Relaxed structures: Cd4SnSiO8

Hydrostatic pressure was applied to Cd4SnSiO8. The atoms and the lattice relaxed at each pressure.

Cd4SnSiO8 (P2/m), unstable to distortion according to a learned potential, relaxed in r2SCAN (VASP):
{"group": "P2/m", "cell": {"a": 5.554, "b": 3.076, "c": 9.76, "beta": 91.95}, "sites": [["Cd", "2n", 0.06, 0.5, 0.6904], ["Cd", "2n", 0.4407, 0.5, 0.1617], ["O", "2m", 0.1235, 0, 0.1648], ["O", "2m", 0.3699, 0, 0.6956], ["O", "2n", 0.2024, 0.5, 0.9575], ["O", "2n", 0.2599, 0.5, 0.4539], ["Si", "1a", 0, 0, 0], ["Sn", "1g", 0.5, 0, 0.5]]}

Cd4SnSiO8 (P2/m), unstable to distortion according to a learned potential, relaxed in LAK (VASP):
{"group": "P2/m", "cell": {"a": 5.604, "b": 3.11, "c": 9.849, "beta": 92.3}, "sites": [["Cd", "2n", 0.0593, 0.5, 0.6914], ["Cd", "2n", 0.4411, 0.5, 0.1621], ["O", "2m", 0.1231, 0, 0.1629], ["O", "2m", 0.3689, 0, 0.6935], ["O", "2n", 0.202, 0.5, 0.9576], ["O", "2n", 0.2638, 0.5, 0.4522], ["Si", "1a", 0, 0, 0], ["Sn", "1g", 0.5, 0, 0.5]]}

Cd4SnSiO8 (P2/m), unstable to distortion according to a learned potential, relaxed in optB88-vdW (SIESTA):
{"group": "P2/m", "cell": {"a": 5.635, "b": 3.13, "c": 9.781, "beta": 91.72}, "sites": [["Cd", "2n", 0.064, 0.5, 0.6899], ["Cd", "2n", 0.4373, 0.5, 0.1617], ["O", "2m", 0.1233, 0, 0.1678], ["O", "2m", 0.3716, 0, 0.6995], ["O", "2n", 0.203, 0.5, 0.9569], ["O", "2n", 0.2543, 0.5, 0.4574], ["Si", "1a", 0, 0, 0], ["Sn", "1g", 0.5, 0, 0.5]]}

Cd4SnSiO8 (P2/m), at 1.5 GPa, relaxed in r2SCAN (VASP):
{"group": "P2/m", "cell": {"a": 5.542, "b": 3.066, "c": 9.722, "beta": 91.82}, "sites": [["Cd", "2n", 0.0602, 0.5, 0.69], ["Cd", "2n", 0.4405, 0.5, 0.1616], ["O", "2m", 0.1236, 0, 0.1652], ["O", "2m", 0.3704, 0, 0.696], ["O", "2n", 0.2023, 0.5, 0.9572], ["O", "2n", 0.2591, 0.5, 0.4544], ["Si", "1a", 0, 0, 0], ["Sn", "1g", 0.5, 0, 0.5]]}

Cd4SnSiO8 (P2/m), at 1.5 GPa, relaxed in PBEsol (VASP):
{"group": "P2/m", "cell": {"a": 5.521, "b": 3.06, "c": 9.733, "beta": 91.66}, "sites": [["Cd", "2n", 0.0602, 0.5, 0.689], ["Cd", "2n", 0.4407, 0.5, 0.1613], ["O", "2m", 0.1227, 0, 0.1666], ["O", "2m", 0.3715, 0, 0.6971], ["O", "2n", 0.2034, 0.5, 0.9583], ["O", "2n", 0.2558, 0.5, 0.4566], ["Si", "1a", 0, 0, 0], ["Sn", "1g", 0.5, 0, 0.5]]}

Cd4SnSiO8 (P2/m), at 1.5 GPa, relaxed in LAK (VASP):
{"group": "P2/m", "cell": {"a": 5.592, "b": 3.099, "c": 9.805, "beta": 92.1}, "sites": [["Cd", "2n", 0.06, 0.5, 0.6903], ["Cd", "2n", 0.4406, 0.5, 0.1614], ["O", "2m", 0.1228, 0, 0.1634], ["O", "2m", 0.3702, 0, 0.6942], ["O", "2n", 0.2018, 0.5, 0.9572], ["O", "2n", 0.2627, 0.5, 0.4533], ["Si", "1a", 0, 0, 0], ["Sn", "1g", 0.5, 0, 0.5]]}

Cd4SnSiO8 (P2/m), at 1.5 GPa, relaxed in optB88-vdW (SIESTA):
{"group": "P2/m", "cell": {"a": 5.622, "b": 3.119, "c": 9.741, "beta": 91.6}, "sites": [["Cd", "2n", 0.064, 0.5, 0.6895], ["Cd", "2n", 0.4371, 0.5, 0.1616], ["O", "2m", 0.1236, 0, 0.1681], ["O", "2m", 0.3717, 0, 0.6999], ["O", "2n", 0.2028, 0.5, 0.9565], ["O", "2n", 0.2537, 0.5, 0.4576], ["Si", "1a", 0, 0, 0], ["Sn", "1g", 0.5, 0, 0.5]]}

Cd4SnSiO8 (P2/m), at 3 GPa, relaxed in r2SCAN (VASP):
{"group": "P2/m", "cell": {"a": 5.532, "b": 3.057, "c": 9.685, "beta": 91.71}, "sites": [["Cd", "2n", 0.0605, 0.5, 0.6895], ["Cd", "2n", 0.4403, 0.5, 0.1614], ["O", "2m", 0.1237, 0, 0.1656], ["O", "2m", 0.3708, 0, 0.6964], ["O", "2n", 0.2022, 0.5, 0.9569], ["O", "2n", 0.2585, 0.5, 0.4547], ["Si", "1a", 0, 0, 0], ["Sn", "1g", 0.5, 0, 0.5]]}

Cd4SnSiO8 (P2/m), at 3 GPa, relaxed in PBEsol (VASP):
{"group": "P2/m", "cell": {"a": 5.511, "b": 3.05, "c": 9.694, "beta": 91.55}, "sites": [["Cd", "2n", 0.0604, 0.5, 0.6887], ["Cd", "2n", 0.4405, 0.5, 0.1612], ["O", "2m", 0.1229, 0, 0.167], ["O", "2m", 0.3718, 0, 0.6975], ["O", "2n", 0.2032, 0.5, 0.9579], ["O", "2n", 0.2552, 0.5, 0.4569], ["Si", "1a", 0, 0, 0], ["Sn", "1g", 0.5, 0, 0.5]]}

Cd4SnSiO8 (P2/m), at 3 GPa, relaxed in LAK (VASP):
{"group": "P2/m", "cell": {"a": 5.58, "b": 3.09, "c": 9.765, "beta": 91.96}, "sites": [["Cd", "2n", 0.0602, 0.5, 0.6897], ["Cd", "2n", 0.4404, 0.5, 0.1614], ["O", "2m", 0.1228, 0, 0.1638], ["O", "2m", 0.3707, 0, 0.6947], ["O", "2n", 0.2017, 0.5, 0.957], ["O", "2n", 0.262, 0.5, 0.4538], ["Si", "1a", 0, 0, 0], ["Sn", "1g", 0.5, 0, 0.5]]}

Cd4SnSiO8 (P2/m), at 3 GPa, relaxed in optB88-vdW (SIESTA):
{"group": "P2/m", "cell": {"a": 5.608, "b": 3.11, "c": 9.701, "beta": 91.5}, "sites": [["Cd", "2n", 0.0641, 0.5, 0.6892], ["Cd", "2n", 0.4369, 0.5, 0.1616], ["O", "2m", 0.124, 0, 0.1684], ["O", "2m", 0.3718, 0, 0.7002], ["O", "2n", 0.2027, 0.5, 0.956], ["O", "2n", 0.2533, 0.5, 0.4577], ["Si", "1a", 0, 0, 0], ["Sn", "1g", 0.5, 0, 0.5]]}

Cd4SnSiO8 (P2/m), at 4.5 GPa, relaxed in r2SCAN (VASP):
{"group": "P2/m", "cell": {"a": 5.522, "b": 3.048, "c": 9.65, "beta": 91.6}, "sites": [["Cd", "2n", 0.0607, 0.5, 0.6892], ["Cd", "2n", 0.4401, 0.5, 0.1613], ["O", "2m", 0.1238, 0, 0.1659], ["O", "2m", 0.3711, 0, 0.6968], ["O", "2n", 0.2021, 0.5, 0.9566], ["O", "2n", 0.258, 0.5, 0.4551], ["Si", "1a", 0, 0, 0], ["Sn", "1g", 0.5, 0, 0.5]]}

Cd4SnSiO8 (P2/m), at 4.5 GPa, relaxed in PBEsol (VASP):
{"group": "P2/m", "cell": {"a": 5.501, "b": 3.041, "c": 9.656, "beta": 91.44}, "sites": [["Cd", "2n", 0.0606, 0.5, 0.6883], ["Cd", "2n", 0.4403, 0.5, 0.161], ["O", "2m", 0.1232, 0, 0.1673], ["O", "2m", 0.372, 0, 0.6979], ["O", "2n", 0.2031, 0.5, 0.9575], ["O", "2n", 0.2547, 0.5, 0.4571], ["Si", "1a", 0, 0, 0], ["Sn", "1g", 0.5, 0, 0.5]]}

Cd4SnSiO8 (P2/m), at 4.5 GPa, relaxed in LAK (VASP):
{"group": "P2/m", "cell": {"a": 5.569, "b": 3.081, "c": 9.729, "beta": 91.84}, "sites": [["Cd", "2n", 0.0604, 0.5, 0.6893], ["Cd", "2n", 0.4402, 0.5, 0.1614], ["O", "2m", 0.1229, 0, 0.1642], ["O", "2m", 0.371, 0, 0.6951], ["O", "2n", 0.2016, 0.5, 0.9567], ["O", "2n", 0.2613, 0.5, 0.4541], ["Si", "1a", 0, 0, 0], ["Sn", "1g", 0.5, 0, 0.5]]}

Cd4SnSiO8 (P2/m), at 4.5 GPa, relaxed in optB88-vdW (SIESTA):
{"group": "P2/m", "cell": {"a": 5.596, "b": 3.1, "c": 9.662, "beta": 91.41}, "sites": [["Cd", "2n", 0.0641, 0.5, 0.689], ["Cd", "2n", 0.4369, 0.5, 0.1614], ["O", "2m", 0.1245, 0, 0.1687], ["O", "2m", 0.3717, 0, 0.7006], ["O", "2n", 0.2024, 0.5, 0.9555], ["O", "2n", 0.253, 0.5, 0.4577], ["Si", "1a", 0, 0, 0], ["Sn", "1g", 0.5, 0, 0.5]]}

Cd4SnSiO8 (P2/m), at 6 GPa, relaxed in r2SCAN (VASP):
{"group": "P2/m", "cell": {"a": 5.512, "b": 3.04, "c": 9.615, "beta": 91.5}, "sites": [["Cd", "2n", 0.0608, 0.5, 0.6888], ["Cd", "2n", 0.4399, 0.5, 0.1611], ["O", "2m", 0.124, 0, 0.1662], ["O", "2m", 0.3714, 0, 0.6972], ["O", "2n", 0.2019, 0.5, 0.9563], ["O", "2n", 0.2575, 0.5, 0.4553], ["Si", "1a", 0, 0, 0], ["Sn", "1g", 0.5, 0, 0.5]]}

Cd4SnSiO8 (P2/m), at 6 GPa, relaxed in PBEsol (VASP):
{"group": "P2/m", "cell": {"a": 5.492, "b": 3.032, "c": 9.62, "beta": 91.34}, "sites": [["Cd", "2n", 0.0608, 0.5, 0.688], ["Cd", "2n", 0.4401, 0.5, 0.1609], ["O", "2m", 0.1234, 0, 0.1676], ["O", "2m", 0.3722, 0, 0.6983], ["O", "2n", 0.2029, 0.5, 0.9571], ["O", "2n", 0.2543, 0.5, 0.4573], ["Si", "1a", 0, 0, 0], ["Sn", "1g", 0.5, 0, 0.5]]}

Cd4SnSiO8 (P2/m), at 6 GPa, relaxed in LAK (VASP):
{"group": "P2/m", "cell": {"a": 5.559, "b": 3.072, "c": 9.694, "beta": 91.75}, "sites": [["Cd", "2n", 0.0606, 0.5, 0.6891], ["Cd", "2n", 0.4399, 0.5, 0.1614], ["O", "2m", 0.1232, 0, 0.1645], ["O", "2m", 0.3712, 0, 0.6954], ["O", "2n", 0.2015, 0.5, 0.9563], ["O", "2n", 0.2609, 0.5, 0.4542], ["Si", "1a", 0, 0, 0], ["Sn", "1g", 0.5, 0, 0.5]]}

Cd4SnSiO8 (P2/m), at 6 GPa, relaxed in optB88-vdW (SIESTA):
{"group": "P2/m", "cell": {"a": 5.586, "b": 3.091, "c": 9.623, "beta": 91.33}, "sites": [["Cd", "2n", 0.0641, 0.5, 0.6888], ["Cd", "2n", 0.4369, 0.5, 0.1612], ["O", "2m", 0.1251, 0, 0.1689], ["O", "2m", 0.3716, 0, 0.7009], ["O", "2n", 0.2022, 0.5, 0.955], ["O", "2n", 0.2528, 0.5, 0.4576], ["Si", "1a", 0, 0, 0], ["Sn", "1g", 0.5, 0, 0.5]]}
